Relaxed structures: Cd2SSe

The amount of Ga in Cd2SSe was varied, by putting it in place of one Cd atom (next to 4 S) in cells of 32 and 8 atoms. In each cell the atoms and the lattice relaxed.

Ga substituting for Cd (next to 4 S) in Cd2SSe (P3m1), 6.25% Ga, relaxed in r2SCAN (VASP):
{"group": "P3m1", "cell": {"a": 8.507, "c": 13.809}, "sites": [["Cd", "1a", 0, 0, 0.0018], ["Cd", "1c", "2/3", "1/3", 0.2577], ["Cd", "1c", "2/3", "1/3", 0.7433], ["Cd", "3d", 0.0022, 0.5011, 0.9993], ["Cd", "3d", 0.1646, 0.3293, 0.7368], ["Cd", "3d", 0.1674, 0.3348, 0.2632], ["Cd", "3d", 0.5011, 0.0022, 0.5011], ["Ga", "1a", 0, 0, 0.4994], ["S", "1a", 0, 0, 0.3283], ["S", "1c", "2/3", "1/3", 0.5583], ["S", "3d", 0.1558, 0.3117, 0.5498], ["S", "3d", 0.5008, 0.0016, 0.3165], ["Se", "1a", 0, 0, 0.8096], ["Se", "1c", "2/3", "1/3", 0.0653], ["Se", "3d", 0.0039, 0.5019, 0.8059], ["Se", "3d", 0.1664, 0.3329, 0.0705]]}

Ga substituting for Cd (next to 4 S) in Cd2SSe (P3m1), 6.25% Ga, relaxed in PBEsol (VASP):
{"group": "P3m1", "cell": {"a": 8.435, "c": 13.711}, "sites": [["Cd", "1a", 0, 0, 0.0017], ["Cd", "1c", "2/3", "1/3", 0.2575], ["Cd", "1c", "2/3", "1/3", 0.7439], ["Cd", "3d", 0.0024, 0.5012, 0.9993], ["Cd", "3d", 0.1646, 0.3291, 0.7367], ["Cd", "3d", 0.1675, 0.3349, 0.2633], ["Cd", "3d", 0.5016, 0.0033, 0.5007], ["Ga", "1a", 0, 0, 0.4991], ["S", "1a", 0, 0, 0.3276], ["S", "1c", "2/3", "1/3", 0.559], ["S", "3d", 0.1565, 0.3129, 0.5499], ["S", "3d", 0.5009, 0.0018, 0.3164], ["Se", "1a", 0, 0, 0.8097], ["Se", "1c", "2/3", "1/3", 0.0653], ["Se", "3d", 0.0043, 0.5021, 0.8061], ["Se", "3d", 0.1664, 0.3329, 0.0708]]}

Ga substituting for Cd (next to 4 S) in Cd2SSe (P3m1), 25% Ga, relaxed in r2SCAN (VASP):
8
Lattice="2.1436 -3.7129 0 -4.2873 0 0 0 0 -13.306" pbc="T T T"
Se 0 -2.475 -10.661
Cd 0 0 -9.738
S 0 0 -7.168
Ga 0 -2.475 -6.751
S 0 -2.475 -4.336
Cd 0 0 -3.607
Se 0 0 -0.943
Cd 0 -2.475 -0.017

Ga substituting for Cd (next to 4 S) in Cd2SSe (P3m1), 25% Ga, relaxed in PBEsol (VASP):
8
Lattice="2.1269 -3.6839 0 -4.2538 0 0 0 0 -13.19" pbc="T T T"
Se 0 -2.456 -10.563
Cd 0 0 -9.652
S 0 0 -7.107
Ga 0 -2.456 -6.704
S 0 -2.456 -4.293
Cd 0 0 -3.578
Se 0 0 -0.933
Cd 0 -2.456 -0.015
